Relaxed structures: RhCu7

In RhCu7, every Cu atom was replaced by Co or Ni. Each began in the structure of RhCu7, and the atoms and the lattice relaxed within its symmetry.

RhCo7 (Fm-3m), spin-polarized, relaxed in HSE06:
{"group": "Fm-3m", "cell": {"a": 7.238}, "sites": [["Co", "4b", 0, 0, 0.5], ["Co", "24d", 0, 0.25, 0.25], ["Rh", "4a", 0, 0, 0]]}

RhCo7 (Fm-3m), held on the lattice of RhCu7, spin-polarized, relaxed in r2SCAN:
{"group": "Fm-3m", "cell": {"a": 7.232}, "sites": [["Co", "4b", 0, 0, 0.5], ["Co", "24d", 0, 0.25, 0.25], ["Rh", "4a", 0, 0, 0]]}

RhCo7 (Fm-3m), held on the lattice of RhCu7, spin-polarized, relaxed in PBEsol:
{"group": "Fm-3m", "cell": {"a": 7.203}, "sites": [["Co", "4b", 0, 0, 0.5], ["Co", "24d", 0, 0.25, 0.25], ["Rh", "4a", 0, 0, 0]]}

RhCo7 (Fm-3m), held on the lattice of RhCu7, spin-polarized, relaxed in HSE06:
{"group": "Fm-3m", "cell": {"a": 7.315}, "sites": [["Co", "4b", 0, 0, 0.5], ["Co", "24d", 0, 0.25, 0.25], ["Rh", "4a", 0, 0, 0]]}
